Relaxed structures: Ca4PdO6

In Ca4PdO6, every O atom was replaced by S or Se. Each began in the structure of Ca4PdO6, and the atoms and the lattice relaxed within its symmetry.

Ca4PdO6 (R-3c), relaxed in PBEsol (VASP):
{"group": "R-3c", "cell": {"a": 9.235, "c": 11.147}, "sites": [["Ca", "6a", 0, 0, 0.25], ["Ca", "18e", 0, 0.3664, 0.75], ["O", "36f", 0.0332, 0.1921, 0.8958], ["Pd", "6b", 0, 0, 0]]}
